TiV3Rh12 (Im-3m)

This crystal was derived from VRh3 (Pm-3m) by replacing 25% of the V by Sb in an ordered pattern, then replacing Sb by Ti.

How was it computed?
VASP relaxed the cell in r2SCAN, with PBE PAW potentials (Ti_sv, V_sv, Rh_pv), a 500 eV cutoff, Gaussian smearing of 0.1 eV. A copy was also relaxed with PBEsol (GPAW) and the machine-learned potential PET-MAD-S 1.6.

Computing times, on virtual CPUs of a shared Intel Xeon server
Method | k-points | One run
r2SCAN (VASP) | 7×7×7 | not given
r2SCAN (GPAW) | 7×7×7 | 23 min on 8 CPUs
PBEsol (GPAW) | 7×7×7 | 3 min on 8 CPUs
PET-MAD-S 1.6 | n/a | under 1 s on 1 CPU
One run is the wall time to compute the 16-atom cell from scratch, at fixed geometry with those k-points, plus any analysis of its bands, orbitals and charges, which differs between methods.

The density of states is a broadened average over interpolated bands, and can be 20% or more from the value at the Fermi level itself.

Where are the atoms?
data_TiV3Rh12
_symmetry_space_group_name_H-M 'Im-3m'
_symmetry_Int_Tables_number 229
_cell_length_a 7.58
_cell_length_b 7.58
_cell_length_c 7.58
_cell_angle_alpha 90
_cell_angle_beta 90
_cell_angle_gamma 90
loop_
_atom_site_label
_atom_site_fract_x
_atom_site_fract_y
_atom_site_fract_z
Ti1 0 0 0
V1 0 0 0.5
Rh1 0 0.2518 0.2518

What is known of its stability?
At 0 K, PET-MAD-S 1.6 finds no imaginary vibration at the zone centre.

What does the calculation predict?
Formation energy (eV/atom): r2SCAN gives −0.487, PBEsol gives −0.460, PET-MAD-S 1.6 gives −0.489
Volume per atom (Å³): r2SCAN gives 13.61, PBEsol gives 13.46, PET-MAD-S 1.6 gives 13.54
Bulk modulus (GPa): PET-MAD-S 1.6 gives 233
Density of states within 0.4 eV of E_F (states/eV per atom): r2SCAN gives 0.66, PBEsol gives 0.72

It has no band gap in r2SCAN, and the states at the Fermi level are mainly Rh d.